Relaxed structures: Ca2Au3InAl4

One point defect at a time was put into Ca2Au3InAl4: In-on-Ca antisite; Au vacancy (4-fold site); In-on-Au antisite (5-fold site). The perfect cell has 30 atoms. Its lattice was held, and the atoms relaxed.

Ca2Au3InAl4 (P-4m2), relaxed in r2SCAN:
{"group": "P-4m2", "cell": {"a": 4.364, "c": 10.905}, "sites": [["Al", "1c", 0.5, 0.5, 0.5], ["Al", "1d", 0, 0, 0.5], ["Al", "2g", 0, 0.5, 0.147], ["Au", "1a", 0, 0, 0], ["Au", "2g", 0, 0.5, 0.3738], ["Ca", "2g", 0, 0.5, 0.7436], ["In", "1b", 0.5, 0.5, 0]]}

Ca2Au3InAl4 (P-4m2), relaxed in PBEsol:
{"group": "P-4m2", "cell": {"a": 4.334, "c": 10.886}, "sites": [["Al", "1c", 0.5, 0.5, 0.5], ["Al", "1d", 0, 0, 0.5], ["Al", "2g", 0, 0.5, 0.147], ["Au", "1a", 0, 0, 0], ["Au", "2g", 0, 0.5, 0.3732], ["Ca", "2g", 0, 0.5, 0.7437], ["In", "1b", 0.5, 0.5, 0]]}

A neutral In-on-Ca antisite in Ca2Au3InAl4 (P-4m2), 30-atom cell, relaxed in r2SCAN:
30
Lattice="4.3642 4.3642 0 -8.7283 4.3642 0 0 0 10.9046" pbc="T T T"
In -2.182 6.546 0.003
Al -2.129 4.315 1.568
Al -6.599 4.413 1.568
Al 2.182 4.364 1.648
Ca -4.388 2.219 2.773
Ca -4.34 6.51 2.773
In 0 2.182 2.921
Au -6.556 4.373 4.056
Au -2.172 4.355 4.056
Au 2.182 4.364 4.131
Al -4.364 4.364 5.433
Al -2.182 6.546 5.433
Al -2.178 2.196 5.49
Al -8.715 4.365 5.487
Al -0.013 4.364 5.487
Al -6.55 6.532 5.49
Au -4.388 2.207 6.819
Au -4.34 6.522 6.819
Au 0 2.182 6.855
Ca -6.547 4.359 8.118
Ca -2.181 4.369 8.118
Ca 2.182 4.364 8.095
Al -4.365 2.202 9.288
Al 0 2.182 9.312
Al -4.364 6.527 9.288
Au 0.009 4.382 10.838
Au -4.373 8.711 10.838
In -2.19 2.133 10.894
In 2.19 2.232 10.894
Au -4.364 4.364 10.885

A neutral In-on-Ca antisite in Ca2Au3InAl4 (P-4m2), 30-atom cell, relaxed in PBEsol:
30
Lattice="4.334 4.334 0 -8.6679 4.334 0 0 0 10.8859" pbc="T T T"
In -2.167 6.501 0.008
Al -2.114 4.284 1.567
Al 2.167 4.334 1.647
Al -6.554 4.384 1.567
Ca -4.358 2.202 2.767
Ca -4.309 6.466 2.767
In 0 2.167 2.894
Au -6.509 4.341 4.043
Au -2.159 4.327 4.043
Au 2.167 4.334 4.119
Al -4.334 4.334 5.423
Al -2.167 6.501 5.423
Al -2.165 2.182 5.477
Al -8.653 4.334 5.473
Al -0.015 4.334 5.473
Al -6.503 6.486 5.477
Au -4.358 2.191 6.816
Au 0 2.167 6.847
Au -4.31 6.477 6.816
Ca -6.503 4.33 8.106
Ca -2.165 4.338 8.106
Ca 2.167 4.334 8.082
Al -4.336 2.187 9.275
Al 0 2.167 9.296
Al -4.332 6.48 9.275
Au 0.011 4.35 10.826
Au -4.345 8.652 10.826
In -2.174 2.118 10.874
In 2.174 2.216 10.874
Au -4.334 4.334 10.875

A neutral Au vacancy (4-fold site) in Ca2Au3InAl4 (P-4m2), 30-atom cell, relaxed in r2SCAN:
{"group": "C222", "cell": {"a": 6.172, "b": 18.516, "c": 10.905}, "sites": [["Al", "2c", 0, 0.5, 0.5], ["Al", "2d", 0, 0, 0.5], ["Al", "4h", 0, 0.165, 0.5], ["Al", "4h", 0, 0.3354, 0.5], ["Al", "4k", 0.25, 0.25, 0.1478], ["Al", "8l", 0.2296, 0.4112, 0.855], ["Au", "4g", 0, 0.3261, 0], ["Au", "4k", 0.25, 0.25, 0.3764], ["Au", "8l", 0.2495, 0.4176, 0.6291], ["Ca", "4k", 0.25, 0.25, 0.7412], ["Ca", "8l", 0.2443, 0.0827, 0.256], ["In", "2b", 0, 0.5, 0], ["In", "4g", 0, 0.163, 0]]}

A neutral Au vacancy (4-fold site) in Ca2Au3InAl4 (P-4m2), 30-atom cell, relaxed in PBEsol:
{"group": "C222", "cell": {"a": 6.129, "b": 18.387, "c": 10.886}, "sites": [["Al", "2c", 0, 0.5, 0.5], ["Al", "2d", 0, 0, 0.5], ["Al", "4h", 0, 0.1652, 0.5], ["Al", "4h", 0, 0.3351, 0.5], ["Al", "4k", 0.25, 0.25, 0.1479], ["Al", "8l", 0.2314, 0.4118, 0.8549], ["Au", "4g", 0, 0.3265, 0], ["Au", "4k", 0.25, 0.25, 0.3756], ["Au", "8l", 0.2497, 0.4176, 0.6294], ["Ca", "4k", 0.25, 0.25, 0.7417], ["Ca", "8l", 0.2453, 0.0829, 0.2565], ["In", "2b", 0, 0.5, 0], ["In", "4g", 0, 0.1631, 0]]}

A neutral In-on-Au antisite (5-fold site) in Ca2Au3InAl4 (P-4m2), 30-atom cell, relaxed in r2SCAN:
30
Lattice="4.3642 4.3642 0 -8.7283 4.3642 0 0 0 10.9046" pbc="T T T"
In -2.282 2.207 0.035
Au -0.015 4.414 0.042
In -6.446 6.522 0.035
Au -4.349 8.678 0.042
Al -6.525 4.336 1.6
Al -2.203 4.392 1.6
Al 2.182 4.364 1.581
Ca 0 2.182 2.73
Ca -4.364 6.548 2.78
Ca 0 6.544 2.78
Au 2.182 4.364 4.037
Au -6.537 4.354 4.061
Au -2.192 4.374 4.061
Al -2.23 2.179 5.38
Al -4.364 4.364 5.447
Al 0.003 4.412 5.381
Al -6.498 6.55 5.38
Al -2.182 6.546 5.447
Al -4.367 8.68 5.381
Au -4.361 2.18 6.815
Au -4.368 6.548 6.815
In 0 2.182 6.976
Ca -6.525 4.355 8.117
Ca -2.204 4.373 8.117
Ca 2.182 4.364 8.16
Al -4.342 6.548 9.271
Al -0.022 6.545 9.271
Al 0 2.182 9.571
Au -4.364 4.364 10.868
In -2.182 6.546 10.884

A neutral In-on-Au antisite (5-fold site) in Ca2Au3InAl4 (P-4m2), 30-atom cell, relaxed in PBEsol:
30
Lattice="4.334 4.334 0 -8.6679 4.334 0 0 0 10.8859" pbc="T T T"
In -2.271 2.194 0.035
Au -0.018 4.387 0.044
In -6.397 6.474 0.035
Au -4.316 8.615 0.044
Al -6.476 4.303 1.599
Al 2.167 4.334 1.575
Al -2.192 4.365 1.599
Ca 0 2.167 2.717
Ca -4.335 6.504 2.778
Ca 0.001 6.498 2.778
Au -6.49 4.322 4.05
Au -2.178 4.346 4.05
Au 2.167 4.334 4.021
Al -2.202 2.164 5.37
Al -4.334 4.334 5.441
Al 0.003 4.37 5.371
Al -6.466 6.504 5.37
Al -2.167 6.501 5.442
Al -4.337 8.632 5.371
Au -4.344 6.509 6.803
Au 0.01 6.493 6.803
In 0 2.167 6.983
Ca -6.48 4.327 8.102
Ca -2.187 4.341 8.102
Ca 2.167 4.334 8.152
Al -4.31 6.502 9.249
Al -0.024 6.5 9.249
Al 0 2.167 9.56
Au -4.334 4.334 10.847
In -2.167 6.501 10.863
